Relaxed structures: BiSe2

Biaxial strain was applied to BiSe2 in the (001) plane. Positive strain is tensile. The atoms and the rest of the lattice relaxed, so that the only stress is the imposed one.

BiSe2 (C2/m), relaxed in r2SCAN+D3(BJ) (VASP):
{"group": "C2/m", "cell": {"a": 16.74, "b": 4.162, "c": 12.088, "beta": 127.56}, "sites": [["Bi", "4i", 0.1103, 0, 0.3948], ["Bi", "4i", 0.1989, 0, 0.0945], ["Se", "4i", 0.0365, 0.5, 0.9413], ["Se", "4i", 0.0849, 0.5, 0.5437], ["Se", "4i", 0.1549, 0, 0.8369], ["Se", "4i", 0.2099, 0.5, 0.3441]]}

BiSe2 (C2/m), -0.75% biaxial strain in the (001) plane, relaxed in r2SCAN+D3(BJ) (VASP):
{"group": "C2/m", "cell": {"a": 16.615, "b": 4.131, "c": 12.104, "beta": 127.18}, "sites": [["Bi", "4i", 0.1102, 0, 0.3958], ["Bi", "4i", 0.1979, 0, 0.0938], ["Se", "4i", 0.0359, 0.5, 0.9402], ["Se", "4i", 0.0857, 0.5, 0.5457], ["Se", "4i", 0.1547, 0, 0.8376], ["Se", "4i", 0.2103, 0.5, 0.3443]]}

BiSe2 (C2/m), -0.75% biaxial strain in the (001) plane, relaxed in rev-vdW-DF2 (VASP):
{"group": "C2/m", "cell": {"a": 16.722, "b": 4.139, "c": 12.023, "beta": 127.57}, "sites": [["Bi", "4i", 0.1069, 0, 0.3876], ["Bi", "4i", 0.2007, 0, 0.0995], ["Se", "4i", 0.0366, 0.5, 0.939], ["Se", "4i", 0.0863, 0.5, 0.5438], ["Se", "4i", 0.1518, 0, 0.8336], ["Se", "4i", 0.2117, 0.5, 0.3424]]}

BiSe2 (C2/m), +0.75% biaxial strain in the (001) plane, relaxed in r2SCAN+D3(BJ) (VASP):
{"group": "C2/m", "cell": {"a": 16.866, "b": 4.193, "c": 12.078, "beta": 127.91}, "sites": [["Bi", "4i", 0.1105, 0, 0.3941], ["Bi", "4i", 0.1997, 0, 0.0949], ["Se", "4i", 0.037, 0.5, 0.9423], ["Se", "4i", 0.0842, 0.5, 0.542], ["Se", "4i", 0.1552, 0, 0.8364], ["Se", "4i", 0.2095, 0.5, 0.3438]]}

BiSe2 (C2/m), +0.75% biaxial strain in the (001) plane, relaxed in rev-vdW-DF2 (VASP):
{"group": "C2/m", "cell": {"a": 16.974, "b": 4.201, "c": 12.001, "beta": 128.26}, "sites": [["Bi", "4i", 0.1074, 0, 0.3863], ["Bi", "4i", 0.2022, 0, 0.1002], ["Se", "4i", 0.0375, 0.5, 0.9409], ["Se", "4i", 0.0848, 0.5, 0.5405], ["Se", "4i", 0.1525, 0, 0.8324], ["Se", "4i", 0.2108, 0.5, 0.342]]}

BiSe2 (C2/m), +1.5% biaxial strain in the (001) plane, relaxed in r2SCAN+D3(BJ) (VASP):
{"group": "C2/m", "cell": {"a": 16.992, "b": 4.224, "c": 12.071, "beta": 128.25}, "sites": [["Bi", "4i", 0.1108, 0, 0.3936], ["Bi", "4i", 0.2004, 0, 0.0951], ["Se", "4i", 0.0374, 0.5, 0.9432], ["Se", "4i", 0.0835, 0.5, 0.5404], ["Se", "4i", 0.1556, 0, 0.8358], ["Se", "4i", 0.2089, 0.5, 0.3437]]}

BiSe2 (C2/m), +1.5% biaxial strain in the (001) plane, relaxed in rev-vdW-DF2 (VASP):
{"group": "C2/m", "cell": {"a": 17.101, "b": 4.233, "c": 11.993, "beta": 128.6}, "sites": [["Bi", "4i", 0.1076, 0, 0.3858], ["Bi", "4i", 0.2029, 0, 0.1006], ["Se", "4i", 0.0378, 0.5, 0.9417], ["Se", "4i", 0.0841, 0.5, 0.5389], ["Se", "4i", 0.1529, 0, 0.8319], ["Se", "4i", 0.2103, 0.5, 0.3418]]}

BiSe2 (C2/m), +1.5% biaxial strain in the (001) plane, other dimensions held, relaxed in r2SCAN+D3(BJ) (VASP):
{"group": "C2/m", "cell": {"a": 16.992, "b": 4.224, "c": 12.155, "beta": 127.97}, "sites": [["Bi", "4i", 0.112, 0, 0.3969], ["Bi", "4i", 0.1992, 0, 0.093], ["Se", "4i", 0.0372, 0.5, 0.9432], ["Se", "4i", 0.0839, 0.5, 0.5421], ["Se", "4i", 0.1562, 0, 0.8372], ["Se", "4i", 0.2085, 0.5, 0.344]]}

BiSe2 (C2/m), +1.5% biaxial strain in the (001) plane, other dimensions held, relaxed in rev-vdW-DF2 (VASP):
{"group": "C2/m", "cell": {"a": 17.101, "b": 4.233, "c": 12.078, "beta": 128.34}, "sites": [["Bi", "4i", 0.109, 0, 0.3896], ["Bi", "4i", 0.2017, 0, 0.0982], ["Se", "4i", 0.0376, 0.5, 0.9417], ["Se", "4i", 0.0845, 0.5, 0.5409], ["Se", "4i", 0.1535, 0, 0.8332], ["Se", "4i", 0.2097, 0.5, 0.342]]}
